Relaxed structures: TiNiSi

In TiNiSi, a fraction x of the Ni atoms was replaced by Pt. Every composition used one cell of 12 atoms with 4 of these sites, and the atoms and the lattice relaxed.

Ti2NiPtSi2 (P-4m2), relaxed in PBE (VASP):
{"group": "P-4m2", "cell": {"a": 4.04, "c": 5.804}, "sites": [["Ni", "1c", 0.5, 0.5, 0.5], ["Pt", "1a", 0, 0, 0], ["Si", "2g", 0, 0.5, 0.7421], ["Ti", "2g", 0, 0.5, 0.2699]]}

TiPtSi (F-43m), relaxed in PBE (VASP):
{"group": "F-43m", "cell": {"a": 5.897}, "sites": [["Pt", "4a", 0, 0, 0], ["Si", "4c", 0.25, 0.25, 0.25], ["Ti", "4d", 0.25, 0.25, 0.75]]}
